Relaxed structures: InGaAl3P5

One point defect at a time was put into InGaAl3P5: Al vacancy (site 2 of 3); Ga vacancy. The perfect cell has 40 atoms. Its lattice was held, and the atoms relaxed.

InGaAl3P5 (P1), relaxed in r2SCAN:
40
Lattice="-1.5148 7.8499 5.3494 1.5148 7.8499 -5.3494 -10.207 -1.9625 0.0051" pbc="T T T"
Al -8.645 5.887 -5.324
P -0.639 7.85 -4.462
Ga -4.974 5.887 -4.294
P -7.191 5.887 -3.437
Al -1.074 5.888 -3.198
Al -1.074 9.813 -3.198
P -3.353 5.887 -2.58
P -3.353 9.812 -2.58
Al -7.608 3.925 -2.14
Al -7.608 7.85 -2.14
P 0.369 1.963 -1.304
P 0.369 5.888 -1.304
P 0.369 9.813 -1.304
P 0.369 13.737 -1.304
In -3.782 3.925 -1.068
In -3.782 7.85 -1.068
In -3.782 11.775 -1.068
P -6.187 0 -0.251
P -6.187 3.925 -0.251
P -6.187 7.85 -0.251
P -6.187 11.775 -0.251
Al -10.16 1.963 0.025
Al -10.16 5.887 0.025
Al -10.16 9.812 0.025
P -2.153 3.925 0.888
P -2.153 7.85 0.888
P -2.153 11.775 0.888
Ga -6.489 1.962 1.055
Ga -6.489 5.887 1.055
Ga -6.489 9.812 1.055
P -8.706 1.962 1.912
P -8.706 5.887 1.912
P -8.706 9.812 1.912
Al -2.588 5.888 2.151
Al -2.588 9.813 2.151
P -4.868 5.887 2.769
P -4.868 9.812 2.769
Al -9.122 3.925 3.209
Al -9.122 7.85 3.209
In -5.297 7.85 4.282

InGaAl3P5 (P1), relaxed in PBEsol:
40
Lattice="-1.5109 7.8351 5.3353 1.5109 7.8351 -5.3353 -10.1797 -1.9588 0.0053" pbc="T T T"
Al -8.62 5.876 -5.31
P -0.639 7.836 -4.453
Ga -4.959 5.876 -4.284
P -7.168 5.876 -3.428
Al -1.073 5.877 -3.19
Al -1.073 9.794 -3.19
P -3.348 5.876 -2.57
P -3.348 9.794 -2.57
Al -7.587 3.917 -2.136
Al -7.587 7.835 -2.136
P 0.368 1.959 -1.301
P 0.368 5.877 -1.301
P 0.368 9.794 -1.301
P 0.368 13.712 -1.301
In -3.773 3.917 -1.064
In -3.773 7.835 -1.064
In -3.773 11.753 -1.064
P -6.167 0 -0.248
P -6.167 3.917 -0.248
P -6.167 7.835 -0.248
P -6.167 11.752 -0.248
Al -10.131 1.959 0.025
Al -10.131 5.876 0.025
Al -10.131 9.794 0.025
P -2.15 3.918 0.883
P -2.15 7.836 0.883
P -2.15 11.753 0.883
Ga -6.47 1.958 1.051
Ga -6.47 5.876 1.051
Ga -6.47 9.794 1.051
P -8.679 1.959 1.907
P -8.679 5.876 1.907
P -8.679 9.794 1.907
Al -2.584 5.877 2.145
Al -2.584 9.794 2.145
P -4.859 5.876 2.766
P -4.859 9.794 2.766
Al -9.098 3.917 3.199
Al -9.098 7.835 3.199
In -5.284 7.835 4.271

A neutral Al vacancy (site 2 of 3) in InGaAl3P5 (P1), 40-atom cell, spin-polarized, relaxed in r2SCAN:
39
Lattice="-1.5148 7.8499 5.3494 1.5148 7.8499 -5.3494 -10.207 -1.9625 0.0051" pbc="T T T"
Al -8.653 5.894 -5.326
P -0.637 7.851 -4.456
Ga -4.948 5.895 -4.28
P -7.162 5.793 -3.486
Al -1.066 5.889 -3.192
Al -1.015 9.809 -3.171
P -3.345 5.896 -2.564
P -3.317 9.803 -2.563
Al -7.609 3.913 -2.11
P 0.362 1.962 -1.308
P -9.838 3.922 -1.287
P -9.815 7.848 -1.257
P 0.361 13.736 -1.303
In -3.78 3.919 -1.072
In -3.86 7.854 -1.063
In -3.781 11.779 -1.079
P -6.29 7.854 -0.32
P -6.177 0 -0.245
P -6.18 3.931 -0.232
P -6.182 11.771 -0.238
Al -10.165 1.949 0.031
Al -10.155 5.892 0.028
Al -10.145 9.807 0.03
P -2.154 3.918 0.893
P -2.173 7.851 0.87
P -2.154 11.78 0.882
Ga -6.513 5.92 1.029
Ga -6.509 9.784 1.032
Ga -6.449 1.954 1.073
P -8.665 2.052 1.868
P -8.715 5.889 1.924
P -8.707 9.814 1.926
Al -2.593 5.889 2.143
Al -2.593 9.812 2.139
P -4.879 5.9 2.75
P -4.875 9.805 2.753
Al -9.126 3.935 3.235
Al -9.126 7.851 3.221
In -5.29 7.852 4.281

A neutral Al vacancy (site 2 of 3) in InGaAl3P5 (P1), 40-atom cell, spin-polarized, relaxed in PBEsol (doubtful):
39
Lattice="-1.5109 7.8351 5.3353 1.5109 7.8351 -5.3353 -10.1797 -1.9588 0.0053" pbc="T T T"
Al -8.562 5.884 -5.242
P -0.618 7.836 -4.438
Ga -5.017 5.874 -4.248
P -7.165 6 -3.324
Al -1.055 5.875 -3.163
Al -0.952 9.791 -3.119
P -3.354 5.878 -2.569
P -3.3 9.783 -2.557
Al -7.57 3.974 -2.161
P 0.364 1.956 -1.289
P -9.786 3.907 -1.27
P -9.603 7.843 -1.283
P -9.806 11.761 -1.288
In -3.774 3.902 -1.06
In -3.914 7.838 -1.067
In -3.788 11.764 -1.082
P -6.412 7.84 -0.479
P -6.16 -0.003 -0.233
P -6.173 3.919 -0.243
P -6.18 11.75 -0.25
Al -10.121 5.91 -0.009
Al -10.109 9.769 0.006
Al -10.067 1.94 0.1
P -2.191 7.844 0.831
P -2.13 3.906 0.889
P -2.154 11.76 0.865
Ga -6.514 5.927 0.978
Ga -6.505 9.746 0.984
Ga -6.489 1.95 1.094
P -8.698 5.868 1.904
P -8.681 9.803 1.91
P -8.654 1.837 2.019
Al -2.577 5.885 2.137
Al -2.583 9.792 2.137
P -4.88 5.903 2.715
P -4.876 9.774 2.727
Al -9.094 3.861 3.174
Al -9.1 7.836 3.208
In -5.276 7.833 4.288

A neutral Ga vacancy in InGaAl3P5 (P1), 40-atom cell, relaxed in r2SCAN (doubtful: the cells may be in different spin or electronic states, so their differences needn't come from the stated change):
39
Lattice="-1.5148 7.8499 5.3494 1.5148 7.8499 -5.3494 -10.207 -1.9625 0.0051" pbc="T T T"
Al -8.631 5.892 -5.33
P -0.64 7.853 -4.444
P -7.156 5.899 -3.496
Al -1.105 5.881 -3.192
Al -1.072 9.833 -3.2
P -3.45 5.881 -2.822
P -3.36 9.83 -2.57
Al -7.564 3.951 -2.19
Al -7.573 7.835 -2.174
P 0.368 1.968 -1.304
P -9.824 3.936 -1.314
P -9.816 7.855 -1.306
P 0.364 13.732 -1.299
In -3.777 3.994 -1.16
In -3.779 7.776 -1.163
In -3.845 11.78 -1.011
P -6.168 3.945 -0.27
P -6.161 7.829 -0.269
P -6.221 -0.068 -0.104
P -6.204 11.817 -0.129
Al -10.15 1.979 0.031
Al -10.149 5.891 0.026
Al -10.146 9.804 0.041
P -2.169 3.943 0.851
P -2.165 7.834 0.852
P -2.149 11.766 0.891
Ga -6.478 1.965 1.039
Ga -6.471 9.804 1.044
Ga -6.486 5.886 1.068
P -8.69 1.992 1.933
P -8.702 5.89 1.938
P -8.682 9.786 1.936
Al -2.595 5.886 2.15
Al -2.592 9.796 2.143
P -4.878 5.889 2.803
P -4.877 9.786 2.79
Al -9.099 3.948 3.284
Al -9.091 7.833 3.286
In -5.37 7.837 4.348

A neutral Ga vacancy in InGaAl3P5 (P1), 40-atom cell, relaxed in PBEsol:
39
Lattice="-1.5109 7.8351 5.3353 1.5109 7.8351 -5.3353 -10.1797 -1.9588 0.0053" pbc="T T T"
Al -8.563 5.874 -5.283
P -0.627 7.834 -4.431
P -7.031 5.888 -3.478
Al -1.18 5.87 -3.205
Al -1.072 9.82 -3.2
P -3.591 5.888 -2.942
P -3.357 9.801 -2.563
Al -7.568 3.957 -2.19
Al -7.555 7.809 -2.17
P -9.793 -0.001 -1.281
P 0.338 5.889 -1.34
P -9.793 7.846 -1.303
P -9.796 11.744 -1.278
In -3.792 4.023 -1.186
In -3.78 7.743 -1.173
In -3.84 11.748 -1.012
P -6.165 3.925 -0.271
P -6.145 7.826 -0.262
P -6.168 11.875 -0.078
P -6.175 -0.158 -0.04
Al -10.122 1.98 0.03
Al -10.126 5.879 0.021
Al -10.108 9.784 0.059
P -2.181 3.945 0.823
P -2.171 7.815 0.837
P -2.15 11.744 0.888
Ga -6.456 1.927 1.024
Ga -6.442 9.819 1.032
Ga -6.461 5.874 1.066
P -8.66 1.985 1.931
P -8.673 5.874 1.933
P -8.642 9.764 1.953
Al -2.577 9.775 2.144
Al -2.578 5.874 2.151
P -4.859 5.878 2.804
P -4.862 9.786 2.789
Al -9.044 3.94 3.296
Al -9.036 7.801 3.303
In -5.349 7.835 4.335
